Relaxed structures: In2AlP2As

One point defect at a time was put into In2AlP2As: In vacancy (next to 1 As and 3 P); P-on-In antisite (next to 3 As and 1 P). The perfect cell has 24 atoms. Its lattice was held, and the atoms relaxed.

In2AlP2As (P3m1), relaxed in r2SCAN:
{"group": "P3m1", "cell": {"a": 4.117, "c": 10.123}, "sites": [["Al", "1a", 0, 0, 0.9994], ["As", "1c", "2/3", "1/3", 0.4193], ["In", "1b", "1/3", "2/3", 0.3199], ["In", "1c", "2/3", "1/3", 0.6785], ["P", "1a", 0, 0, 0.7663], ["P", "1b", "1/3", "2/3", 0.0665]]}

A neutral In vacancy (next to 1 As and 3 P) in In2AlP2As (P3m1), 24-atom cell, spin-polarized, relaxed in r2SCAN:
{"group": "P3m1", "cell": {"a": 8.234, "c": 10.123}, "sites": [["Al", "1c", "2/3", "1/3", 0.0008], ["Al", "3d", 0.1654, 0.3309, 0.9913], ["As", "1a", 0, 0, 0.4552], ["As", "3d", 0.5014, 0.0028, 0.4201], ["In", "1b", "1/3", "2/3", 0.3158], ["In", "3d", 0.0068, 0.5034, 0.6842], ["In", "3d", 0.3162, 0.1581, 0.3213], ["P", "1b", "1/3", "2/3", 0.0614], ["P", "1c", "2/3", "1/3", 0.7657], ["P", "3d", 0.155, 0.3099, 0.7576], ["P", "3d", 0.3314, 0.1657, 0.0662]]}

A neutral In vacancy (next to 1 As and 3 P) in In2AlP2As (P3m1), 24-atom cell, spin-polarized, relaxed in PBE:
{"group": "P3m1", "cell": {"a": 8.305, "c": 10.209}, "sites": [["Al", "1c", "2/3", "1/3", 0.0004], ["Al", "3d", 0.1654, 0.3308, 0.9901], ["As", "1a", 0, 0, 0.4574], ["As", "3d", 0.5014, 0.0029, 0.4211], ["In", "1b", "1/3", "2/3", 0.3145], ["In", "3d", 0.0088, 0.5044, 0.6871], ["In", "3d", 0.3156, 0.1578, 0.3204], ["P", "1b", "1/3", "2/3", 0.0597], ["P", "1c", "2/3", "1/3", 0.766], ["P", "3d", 0.1528, 0.3055, 0.7569], ["P", "3d", 0.3311, 0.1656, 0.0653]]}

A neutral P-on-In antisite (next to 3 As and 1 P) in In2AlP2As (P3m1), 24-atom cell, relaxed in r2SCAN:
{"group": "P3m1", "cell": {"a": 8.234, "c": 10.123}, "sites": [["Al", "1b", "1/3", "2/3", 0.9998], ["Al", "3d", 0.3294, 0.1647, 0.9994], ["As", "1c", "2/3", "1/3", 0.4186], ["As", "3d", 0.1593, 0.3186, 0.4197], ["In", "1c", "2/3", "1/3", 0.6772], ["In", "3d", 0.1659, 0.3317, 0.6815], ["In", "3d", 0.5006, 0.0011, 0.3183], ["P", "1a", 0, 0, 0.0579], ["P", "1a", 0, 0, 0.329], ["P", "1b", "1/3", "2/3", 0.766], ["P", "3d", 0.0002, 0.5001, 0.0656], ["P", "3d", 0.3357, 0.1679, 0.7661]]}

A neutral P-on-In antisite (next to 3 As and 1 P) in In2AlP2As (P3m1), 24-atom cell, relaxed in PBE:
{"group": "P3m1", "cell": {"a": 8.305, "c": 10.209}, "sites": [["Al", "1b", "1/3", "2/3", 0.9983], ["Al", "3d", 0.3297, 0.1648, 0.0006], ["As", "1c", "2/3", "1/3", 0.4202], ["As", "3d", 0.1589, 0.3179, 0.4167], ["In", "1c", "2/3", "1/3", 0.6809], ["In", "3d", 0.1657, 0.3315, 0.68], ["In", "3d", 0.5009, 0.0018, 0.3169], ["P", "1a", 0, 0, 0.0677], ["P", "1a", 0, 0, 0.3297], ["P", "1b", "1/3", "2/3", 0.7646], ["P", "3d", 0.0001, 0.5001, 0.0641], ["P", "3d", 0.3332, 0.1666, 0.7679]]}
